Crystal record: CuInAg (I4mm)

This crystal was modelled from CuInSn (I4mm; itself made from In by substitution) by replacing Sn by Ag.

Method
The geometry is from rev-vdW-DF2 (VASP, 500 eV cutoff) under symmetry constraints.

Computing times, on virtual CPUs of a shared server
Method | k-points | One run
rev-vdW-DF2 (VASP) | 12×12×12 | not given
rSCAN (GPAW) | 12×12×12 | 3.4 min on 4 CPUs
One run is the wall time to compute the 3-atom cell from scratch, at fixed geometry with those k-points, plus any analysis of its bands, orbitals and charges, which differs between methods.

The cell's proportions changed by 45% as it relaxed. A machine-learned potential finds that this structure, once disturbed, distorts and gains at least 7 meV per atom. The density of states is a broadened average over interpolated bands, and can be 20% or more from the value at the Fermi level itself. In a related crystal, the mean Fermi velocity still moved on a denser k-mesh. The Fermi velocity is from interpolated bands, which at times puts it 10 to 20% too low.

Structure
The crystal is tetragonal (I4mm). Its primitive cell in JSON:
{"lattice_angstrom": [[0.0, -3.3668, 0.0], [-3.3668, 0.0, 0.0], [1.6834, -1.6834, -4.5315]], "species": ["Cu", "In", "Ag"], "fractional": [[0.0057, 0.9943, 0.9886], [0.3399, 0.6601, 0.3203], [0.6544, 0.3456, 0.6911]]}

Stability
In rev-vdW-DF2 it is unstable against its elements.

Properties
Formation energy (eV/atom): rev-vdW-DF2 gives 0.051
Volume per atom (Å³): rev-vdW-DF2 gives 17.12
Density of states at E_F (states/eV per atom): rev-vdW-DF2 gives 0.26
Mean Fermi velocity (10⁵ m/s): rev-vdW-DF2 gives 11.9

It has no band gap in rev-vdW-DF2.